CdMnSSe (P3m1)

The starting structure is that of CdSe (P6_3mc), with 1/2 of the Se replaced by S and 1/2 of the Cd replaced by Mn in one ordered arrangement.

The geometry is from PBE (VASP, 500 eV cutoff) under symmetry constraints. Single-point runs followed with the hybrid HSE06 (our DFT code) and TPSS (VASP).

Computing times, on virtual CPUs of a shared Intel Xeon (Granite Rapids) server
Method | k-points | One run
PBE (VASP) | 7×7×4 | not given
TPSS (VASP) | 7×7×4 | not given
HSE06 (our DFT code) | 4×4×2 | 1.9 min on 1 CPU
One run is the wall time to compute the 4-atom cell from scratch, at fixed geometry with those k-points, plus any analysis of its bands, orbitals and charges, which differs between methods.

The formation energy's elemental references include antiferromagnetic fcc Mn and the S8 molecule. The spins were started parallel.

Property | Method and value
Band gap (eV) | PBE gives 0.12, HSE06 gives 1.42, TPSS gives 0.34
Formation energy (eV/atom) | PBE gives −0.533
Spin moment per atom (μB) | PBE gives 1.25, HSE06 gives 1.25, TPSS gives 1.25
Volume per atom (Å³) | PBE gives 25.96
Harmonic-mean electron mass (m_e) | TPSS gives 0.085
Harmonic-mean hole mass (m_e) | TPSS gives 0.24

The PBE gap is so narrow that the bands may be crossed or inverted.

At 0 K, PBE in our DFT code finds no imaginary vibration at the zone centre. In PBE an antiparallel order lies 125 meV per Mn atom lower and has a gap of 0.84 eV.

The crystal is trigonal (P3m1). Its primitive cell in POSCAR format:
CdMnSSe
1.0
4.1994 0 0
-2.0997 3.6368 0
0 0 6.7993
S Mn Se Cd
1 1 1 1
Direct
0.6667 0.3333 0.3629
0.6667 0.3333 0.0102
0 0 0.8863
0 0 0.4923

Mn has 1 S at 2.40 and 3 Se at 2.57 Å; Cd has 3 S at 2.58 and 1 Se at 2.68 Å.